Relaxed structures: Sc3In2GaN6

One point defect at a time was put into Sc3In2GaN6: N vacancy (next to 6 Sc); Sc vacancy (site 2 of 2); O interstitial. The perfect cell has 36 atoms. Its lattice was held, and the atoms relaxed.

Sc3In2GaN6 (P-3m1), relaxed in r2SCAN:
{"group": "P-3m1", "cell": {"a": 3.194, "c": 15.574}, "sites": [["Ga", "1b", 0, 0, 0.5], ["In", "2d", "1/3", "2/3", 0.6643], ["N", "2c", 0, 0, 0.2474], ["N", "2d", "1/3", "2/3", 0.4251], ["N", "2d", "1/3", "2/3", 0.9167], ["Sc", "1a", 0, 0, 0], ["Sc", "2d", "1/3", "2/3", 0.1668]]}

Sc3In2GaN6 (P-3m1), relaxed in PBEsol:
{"group": "P-3m1", "cell": {"a": 3.182, "c": 15.505}, "sites": [["Ga", "1b", 0, 0, 0.5], ["In", "2d", "1/3", "2/3", 0.6651], ["N", "2c", 0, 0, 0.2461], ["N", "2d", "1/3", "2/3", 0.425], ["N", "2d", "1/3", "2/3", 0.9171], ["Sc", "1a", 0, 0, 0], ["Sc", "2d", "1/3", "2/3", 0.1662]]}

Sc3In2GaN6 (P-3m1), relaxed in r2SCAN+D3(BJ):
{"group": "P-3m1", "cell": {"a": 3.182, "c": 15.515}, "sites": [["Ga", "1b", 0, 0, 0.5], ["In", "2d", "1/3", "2/3", 0.3357], ["N", "2c", 0, 0, 0.2474], ["N", "2d", "1/3", "2/3", 0.0833], ["N", "2d", "1/3", "2/3", 0.5748], ["Sc", "1a", 0, 0, 0], ["Sc", "2d", "1/3", "2/3", 0.8332]]}

A neutral N vacancy (next to 6 Sc) in Sc3In2GaN6 (P-3m1), 36-atom cell, relaxed in r2SCAN:
{"group": "P31m", "cell": {"a": 5.532, "c": 15.574}, "sites": [["Ga", "3c", 0, 0.3331, 0.5012], ["In", "1a", 0, 0, 0.336], ["In", "2b", "1/3", "2/3", 0.3377], ["In", "3c", 0, 0.667, 0.6649], ["N", "1a", 0, 0, 0.5737], ["N", "2b", "1/3", "2/3", 0.0845], ["N", "2b", "1/3", "2/3", 0.5739], ["N", "3c", 0, 0.3312, 0.2467], ["N", "3c", 0, 0.3332, 0.7516], ["N", "3c", 0, 0.6666, 0.4243], ["N", "3c", 0, 0.667, 0.9173], ["Sc", "1a", 0, 0, 0.8351], ["Sc", "2b", "1/3", "2/3", 0.8323], ["Sc", "3c", 0, 0.3475, 0.9968], ["Sc", "3c", 0, 0.6509, 0.169]]}

A neutral N vacancy (next to 6 Sc) in Sc3In2GaN6 (P-3m1), 36-atom cell, relaxed in PBEsol:
{"group": "P31m", "cell": {"a": 5.511, "c": 15.505}, "sites": [["Ga", "3c", 0, 0.3332, 0.5011], ["In", "1a", 0, 0, 0.3352], ["In", "2b", "1/3", "2/3", 0.3369], ["In", "3c", 0, 0.667, 0.6657], ["N", "1a", 0, 0, 0.5739], ["N", "2b", "1/3", "2/3", 0.0841], ["N", "2b", "1/3", "2/3", 0.5741], ["N", "3c", 0, 0.3309, 0.2452], ["N", "3c", 0, 0.3331, 0.753], ["N", "3c", 0, 0.6666, 0.4241], ["N", "3c", 0, 0.6668, 0.9178], ["Sc", "1a", 0, 0, 0.8357], ["Sc", "2b", "1/3", "2/3", 0.8329], ["Sc", "3c", 0, 0.3479, 0.9968], ["Sc", "3c", 0, 0.6505, 0.1684]]}

A neutral N vacancy (next to 6 Sc) in Sc3In2GaN6 (P-3m1), 36-atom cell, relaxed in r2SCAN+D3(BJ):
{"group": "P31m", "cell": {"a": 5.512, "c": 15.515}, "sites": [["Ga", "3c", 0, 0.6668, 0.4989], ["In", "1a", 0, 0, 0.664], ["In", "2b", "1/3", "2/3", 0.6624], ["In", "3c", 0, 0.333, 0.3351], ["N", "1a", 0, 0, 0.4263], ["N", "2b", "1/3", "2/3", 0.4261], ["N", "2b", "1/3", "2/3", 0.9155], ["N", "3c", 0, 0.333, 0.0827], ["N", "3c", 0, 0.3334, 0.5756], ["N", "3c", 0, 0.6668, 0.2484], ["N", "3c", 0, 0.6688, 0.7533], ["Sc", "1a", 0, 0, 0.1649], ["Sc", "2b", "1/3", "2/3", 0.1676], ["Sc", "3c", 0, 0.3485, 0.8311], ["Sc", "3c", 0, 0.6531, 0.003]]}

A neutral Sc vacancy (site 2 of 2) in Sc3In2GaN6 (P-3m1), 36-atom cell, spin-polarized, relaxed in r2SCAN:
{"group": "P-31m", "cell": {"a": 5.532, "c": 15.574}, "sites": [["Ga", "1b", 0, 0, 0.5], ["Ga", "2d", "1/3", "2/3", 0.5], ["In", "6k", 0, 0.3348, 0.6656], ["N", "2e", 0, 0, 0.2475], ["N", "4h", "1/3", "2/3", 0.2496], ["N", "6k", 0, 0.3324, 0.4255], ["N", "6k", 0, 0.3571, 0.9117], ["Sc", "2c", "1/3", "2/3", 0], ["Sc", "6k", 0, 0.3258, 0.1618]]}

A neutral Sc vacancy (site 2 of 2) in Sc3In2GaN6 (P-3m1), 36-atom cell, spin-polarized, relaxed in PBEsol (doubtful):
{"group": "P-31m", "cell": {"a": 5.511, "c": 15.505}, "sites": [["Ga", "1b", 0, 0, 0.5], ["Ga", "2d", "1/3", "2/3", 0.5], ["In", "6k", 0, 0.3347, 0.6667], ["N", "2e", 0, 0, 0.2466], ["N", "4h", "1/3", "2/3", 0.2484], ["N", "6k", 0, 0.3325, 0.4254], ["N", "6k", 0, 0.3582, 0.912], ["Sc", "2c", "1/3", "2/3", 0], ["Sc", "6k", 0, 0.3254, 0.1608]]}

A neutral Sc vacancy (site 2 of 2) in Sc3In2GaN6 (P-3m1), 36-atom cell, spin-polarized, relaxed in r2SCAN+D3(BJ):
{"group": "P-31m", "cell": {"a": 5.512, "c": 15.515}, "sites": [["Ga", "1b", 0, 0, 0.5], ["Ga", "2d", "1/3", "2/3", 0.5], ["In", "6k", 0, 0.3348, 0.6656], ["N", "2e", 0, 0, 0.2474], ["N", "4h", "1/3", "2/3", 0.2494], ["N", "6k", 0, 0.3325, 0.4255], ["N", "6k", 0, 0.3562, 0.9119], ["Sc", "2c", "1/3", "2/3", 0], ["Sc", "6k", 0, 0.3258, 0.1619]]}

A neutral O interstitial in Sc3In2GaN6 (P-3m1), 36-atom cell, relaxed in r2SCAN:
37
Lattice="4.7909 2.766 0 4.7909 -2.766 0 0 0 -15.5743" pbc="T T T"
Sc 4.755 -2.746 -15.569
Sc 3.16 0.02 -15.566
Sc 6.35 0.019 -15.563
N 6.356 -1.844 -14.266
N 4.756 0.921 -14.275
N 7.944 0.923 -14.266
Sc 4.754 -0.943 -12.974
Sc 7.958 -0.935 -13.009
Sc 6.342 1.831 -13.008
N 4.755 2.718 -11.808
N 3.188 -0.021 -11.707
N 6.322 -0.031 -11.711
In 7.893 0.844 -10.412
In 1.621 0.853 -10.414
In 4.757 0.996 -10.362
N 4.775 -1.657 -9.099
N 6.463 1.689 -8.981
N 3.048 1.72 -8.888
O 4.7 -0.331 -8.597
Ga 2.804 0.054 -7.782
Ga 9.27 -0.16 -7.701
Ga 6.42 0.137 -7.666
N 3.189 -1.682 -6.596
N 6.438 -1.623 -6.513
N 4.882 1.171 -6.44
In 4.768 -0.81 -5.243
In 1.587 -0.789 -5.121
In 7.972 -0.823 -5.121
N 4.753 -2.673 -3.771
N 3.174 0.062 -3.803
N 6.349 0.069 -3.789
Sc 3.162 -1.791 -2.56
Sc 6.344 -1.782 -2.559
Sc 4.761 0.974 -2.564
N 1.561 -0.884 -1.262
N 4.757 -0.885 -1.256
N 7.95 -0.887 -1.262

A neutral O interstitial in Sc3In2GaN6 (P-3m1), 36-atom cell, relaxed in PBEsol:
37
Lattice="4.773 2.7557 0 4.773 -2.7557 0 0 0 -15.5049" pbc="T T T"
Sc 3.146 0.021 -15.497
Sc 6.324 0.02 -15.495
Sc 9.508 0.021 -15.501
N 6.33 -1.832 -14.208
N 4.735 0.922 -14.217
N 7.912 0.924 -14.208
Sc 7.925 -0.923 -12.962
Sc 6.317 1.831 -12.96
Sc 4.734 -0.933 -12.927
N 4.735 2.721 -11.779
N 3.173 -0.011 -11.674
N 6.295 -0.018 -11.678
In 1.616 0.864 -10.382
In 7.856 0.855 -10.379
In 4.734 1.01 -10.333
N 4.752 -1.638 -9.072
N 6.422 1.69 -8.928
N 3.037 1.717 -8.843
O 4.689 -0.329 -8.569
Ga 2.813 0.052 -7.733
Ga 4.522 2.589 -7.67
Ga 6.429 0.119 -7.637
N 3.182 -1.679 -6.565
N 6.395 -1.631 -6.487
N 4.851 1.148 -6.397
In 4.747 -0.819 -5.201
In 1.579 -0.802 -5.083
In 7.94 -0.829 -5.091
N 3.159 0.054 -3.765
N 6.324 0.059 -3.754
N 4.734 -2.67 -3.732
Sc 3.148 -1.79 -2.539
Sc 6.319 -1.782 -2.539
Sc 4.739 0.966 -2.544
N 1.553 -0.883 -1.252
N 7.919 -0.885 -1.252
N 4.736 -0.883 -1.245

A neutral O interstitial in Sc3In2GaN6 (P-3m1), 36-atom cell, relaxed in r2SCAN+D3(BJ):
37
Lattice="4.7732 2.7558 0 4.7732 -2.7558 0 0 0 -15.5154" pbc="T T T"
Sc 4.737 -2.735 -15.511
Sc 3.148 0.02 -15.507
Sc 6.326 0.02 -15.505
N 6.332 -1.836 -14.213
N 4.737 0.919 -14.221
N 7.915 0.921 -14.213
Sc 7.927 -0.929 -12.96
Sc 6.319 1.826 -12.959
Sc 4.736 -0.938 -12.926
N 4.736 2.711 -11.762
N 3.176 -0.019 -11.663
N 6.297 -0.028 -11.667
In 7.859 0.844 -10.371
In 1.615 0.852 -10.374
In 4.736 0.995 -10.325
N 4.752 -1.641 -9.068
N 3.035 1.723 -8.854
N 6.429 1.694 -8.938
O 4.683 -0.321 -8.56
Ga 2.81 0.056 -7.745
Ga 4.5 2.596 -7.673
Ga 6.415 0.127 -7.643
N 3.175 -1.684 -6.57
N 6.399 -1.632 -6.496
N 4.849 1.155 -6.412
In 4.748 -0.811 -5.22
In 1.579 -0.793 -5.103
In 7.94 -0.823 -5.106
N 4.736 -2.664 -3.757
N 3.161 0.06 -3.788
N 6.326 0.066 -3.777
Sc 3.151 -1.785 -2.551
Sc 6.321 -1.777 -2.55
Sc 4.743 0.97 -2.555
N 1.555 -0.881 -1.257
N 4.739 -0.882 -1.251
N 7.921 -0.884 -1.257
